Relaxed structures: SnGeTe2

Films of SnGeTe2 with (010) faces were cut to different thicknesses. Each has the bulk's composition, and bare surfaces. Indices refer to the conventional cell of the ordered crystal (Cm). On the cubic axes of the simpler crystal in which Ge and Sn aren't told apart, (010) is of the type {110}. The in-plane lattice was held at the bulk's, and all atoms relaxed.

SnGeTe2 (Cm), relaxed in PBEsol:
{"group": "Cm", "cell": {"a": 7.549, "b": 4.295, "c": 14.378, "beta": 100.58}, "sites": [["Ge", "2a", 0.2429, 0.5, 0.2408], ["Ge", "2a", 0.499, 0.5, 0.0077], ["Sn", "2a", 0.0044, 0.5, 0.4909], ["Sn", "2a", 0.2601, 0, 0.7579], ["Te", "2a", 0.1442, 0, 0.3536], ["Te", "2a", 0.1545, 0.5, 0.8873], ["Te", "2a", 0.3992, 0, 0.1203], ["Te", "2a", 0.4006, 0.5, 0.6205]]}

The (010) surface of SnGeTe2 (Cm), 4.3 Å film, relaxed in PBEsol:
16
Lattice="14.3786 0.0018 0 -1.3868 7.42 0 0 0 15.1474" pbc="T T F"
Te 12.465 0.832 6.413
Te 0.46 6.289 6.45
Te 8.704 2.795 6.45
Te 4.581 4.542 6.504
Sn 3.196 1.714 6.746
Sn 5.965 7.366 6.746
Ge 13.639 3.568 6.944
Ge 9.901 5.512 6.945
Ge 10.595 1.802 8.203
Ge 12.946 7.278 8.204
Sn 6.658 3.656 8.401
Sn 2.502 5.424 8.401
Te 5.275 0.832 8.643
Te 1.153 2.579 8.697
Te 11.772 4.542 8.734
Te 8.01 6.505 8.697

The (010) surface of SnGeTe2 (Cm), 4.3 Å film, relaxed in r2SCAN:
16
Lattice="14.5994 -0.2821 0 -1.5546 7.7773 0 0 0 15.1474" pbc="T T F"
Te 12.719 0.726 6.561
Sn 3.133 1.692 6.596
Te 8.82 2.805 6.631
Te 0.401 6.734 6.595
Sn 5.844 7.468 6.644
Te 4.566 4.799 6.714
Ge 13.767 3.318 6.819
Ge 9.923 5.363 6.851
Ge 10.7 1.475 8.297
Ge 12.99 7.207 8.328
Te 5.343 0.911 8.433
Sn 6.621 3.58 8.504
Te 8.042 6.694 8.517
Te 1.178 2.846 8.552
Te 11.941 4.614 8.587
Sn 2.356 5.581 8.552

The (010) surface of SnGeTe2 (Cm), 6.4 Å film, relaxed in PBEsol:
24
Lattice="14.3786 0.0018 0 -1.3868 7.42 0 0 0 17.2947" pbc="T T F"
Sn 7.439 0.148 6.469
Te 4.505 4.378 6.485
Sn 3.385 1.853 6.592
Te 8.65 2.634 6.565
Te 0.403 6.148 6.577
Te 12.433 0.697 6.658
Ge 9.911 5.823 6.747
Ge -0.65 3.83 6.839
Te 5.349 0.702 8.647
Ge 10.457 1.738 8.647
Te 1.216 2.5 8.647
Sn 6.6 3.581 8.647
Te 11.624 4.517 8.647
Sn 2.567 5.322 8.647
Te 7.85 6.447 8.647
Ge 12.933 7.183 8.647
Ge -0.65 3.83 10.456
Ge 9.911 5.823 10.548
Te 12.433 0.697 10.637
Sn 3.385 1.853 10.703
Te 8.65 2.634 10.73
Te 0.403 6.148 10.718
Sn 7.439 0.148 10.826
Te 4.505 4.378 10.81

The (010) surface of SnGeTe2 (Cm), 6.4 Å film, relaxed in r2SCAN:
24
Lattice="14.5994 -0.2821 0 -1.5546 7.7773 0 0 0 17.2947" pbc="T T F"
Sn 7.53 0.029 6.508
Te 4.523 4.415 6.49
Te 12.697 0.372 6.625
Sn 3.355 1.922 6.605
Te 8.76 2.506 6.561
Te 0.359 6.319 6.556
Ge -0.761 4.08 6.832
Ge 9.956 5.924 6.754
Te 5.351 0.653 8.647
Ge 10.505 1.728 8.647
Te 1.155 2.624 8.647
Sn 6.619 3.63 8.647
Te 11.677 4.541 8.647
Sn 2.524 5.5 8.647
Te 7.789 6.6 8.647
Ge 12.968 7.316 8.647
Ge -0.761 4.08 10.463
Ge 9.956 5.924 10.541
Te 12.697 0.372 10.67
Sn 3.355 1.922 10.69
Te 8.76 2.506 10.734
Te 0.359 6.319 10.738
Sn 7.53 0.029 10.786
Te 4.523 4.415 10.805

The (010) surface of SnGeTe2 (Cm), 8.6 Å film, relaxed in PBEsol:
32
Lattice="14.3786 0.0018 0 -1.3868 7.42 0 0 0 19.4421" pbc="T T F"
Te 4.542 4.465 6.325
Te 8.715 2.688 6.401
Te 0.385 6.243 6.44
Te 12.428 0.754 6.496
Sn 7.416 0.006 6.675
Sn 3.247 1.801 6.673
Ge 13.665 3.703 6.901
Ge 9.94 5.609 6.906
Ge 10.575 1.849 8.279
Sn 6.643 3.673 8.295
Sn 2.558 5.437 8.314
Ge 12.972 7.334 8.287
Te 5.269 0.774 8.608
Te 1.146 2.558 8.652
Te 11.736 4.496 8.724
Te 7.972 6.426 8.686
Te 12.429 0.786 10.718
Te 8.665 2.716 10.756
Te 4.576 4.484 10.834
Te 0.453 6.268 10.79
Sn 3.252 1.727 11.128
Sn 5.949 7.383 11.147
Ge 13.665 3.624 11.156
Ge 9.882 5.559 11.163
Ge 10.633 1.899 12.536
Ge 12.971 7.413 12.541
Sn 6.723 3.716 12.767
Sn 2.553 5.511 12.769
Te 11.735 4.464 12.946
Te 1.078 2.532 13.002
Te 8.021 6.398 13.041
Te 5.235 0.755 13.117

The (010) surface of SnGeTe2 (Cm), 8.6 Å film, relaxed in r2SCAN:
32
Lattice="14.5994 -0.2821 0 -1.5546 7.7773 0 0 0 19.4421" pbc="T T F"
Te 8.77 2.541 6.432
Te 4.527 4.513 6.4
Te 12.582 0.485 6.523
Te 0.269 6.495 6.496
Sn 7.546 -0.122 6.582
Sn 3.299 1.872 6.574
Ge -0.774 3.986 6.786
Ge 9.985 5.732 6.799
Ge 14.583 -0.253 8.27
Ge 10.695 1.799 8.266
Sn 6.689 3.698 8.318
Sn 2.499 5.672 8.328
Te 5.324 0.637 8.468
Te 1.119 2.627 8.488
Te 7.933 6.453 8.548
Te 11.807 4.404 8.561
Te 12.585 0.516 10.881
Te 8.71 2.564 10.894
Te 4.547 4.526 10.974
Te 0.342 6.516 10.954
Sn 3.277 1.783 11.114
Sn 5.911 7.587 11.124
Ge 13.806 3.636 11.172
Ge 9.918 5.688 11.176
Ge 10.762 1.843 12.643
Ge 0.003 0.097 12.656
Te 1.047 2.607 12.947
Sn 6.768 3.767 12.86
Te 11.805 4.374 12.919
Sn 2.522 5.76 12.868
Te 5.304 0.624 13.042
Te 7.992 6.43 13.011

The (010) surface of SnGeTe2 (Cm), 10.7 Å film, relaxed in PBEsol:
40
Lattice="14.3786 0.0018 0 -1.3868 7.42 0 0 0 21.5895" pbc="T T F"
Te 4.525 4.414 6.418
Sn 7.467 0.054 6.542
Te 8.73 2.617 6.542
Sn 3.253 1.873 6.568
Te 0.352 6.211 6.566
Te 12.43 0.714 6.67
Ge 13.668 3.795 6.844
Ge 9.971 5.693 6.817
Te 5.268 0.744 8.51
Sn 6.635 3.607 8.492
Sn 2.549 5.386 8.497
Ge 10.54 1.774 8.554
Te 1.136 2.554 8.63
Te 7.954 6.4 8.633
Ge 12.947 7.273 8.563
Te 11.702 4.495 8.72
Sn 7.351 0.095 10.795
Te 12.449 0.734 10.795
Sn 3.325 1.859 10.795
Te 8.615 2.642 10.795
Ge -0.619 3.843 10.795
Te 4.543 4.437 10.795
Ge 9.943 5.764 10.795
Te 0.478 6.25 10.795
Te 11.702 4.495 12.869
Ge 10.54 1.774 13.035
Te 1.136 2.554 12.96
Te 7.954 6.4 12.956
Ge 12.947 7.273 13.026
Te 5.268 0.744 13.079
Sn 6.635 3.607 13.098
Sn 2.549 5.386 13.092
Ge 13.668 3.795 14.746
Ge 9.971 5.693 14.772
Te 12.43 0.714 14.919
Sn 7.467 0.054 15.047
Sn 3.253 1.873 15.022
Te 8.73 2.617 15.048
Te 0.352 6.211 15.024
Te 4.525 4.414 15.171

The (010) surface of SnGeTe2 (Cm), 10.7 Å film, relaxed in r2SCAN:
40
Lattice="14.5994 -0.2821 0 -1.5546 7.7773 0 0 0 21.5895" pbc="T T F"
Te 4.558 4.435 6.407
Sn 7.565 -0.063 6.537
Sn 3.298 1.9 6.537
Te 8.815 2.503 6.538
Te 0.315 6.37 6.524
Te 12.628 0.438 6.663
Ge -0.772 4.037 6.818
Ge 9.984 5.843 6.8
Te 5.317 0.643 8.48
Ge 10.586 1.784 8.53
Sn 6.63 3.664 8.469
Sn 2.504 5.593 8.455
Ge 12.997 7.458 8.523
Te 1.133 2.637 8.557
Te 7.886 6.506 8.593
Te 11.755 4.489 8.66
Sn 7.456 -0.06 10.795
Te 12.773 0.358 10.795
Sn 3.243 1.934 10.795
Te 8.721 2.473 10.795
Ge 13.75 3.883 10.795
Te 4.528 4.458 10.795
Ge 10.032 5.82 10.795
Te 0.419 6.425 10.795
Te 11.755 4.489 12.93
Te 1.133 2.637 13.032
Te 7.886 6.506 12.996
Te 5.317 0.643 13.109
Ge 10.586 1.784 13.059
Sn 6.63 3.664 13.12
Sn 2.504 5.593 13.135
Ge 12.997 7.458 13.066
Ge -0.772 4.037 14.772
Ge 9.984 5.843 14.789
Te 12.628 0.438 14.927
Sn 7.565 -0.063 15.052
Sn 3.298 1.9 15.052
Te 8.815 2.503 15.052
Te 0.315 6.37 15.065
Te 4.558 4.435 15.183
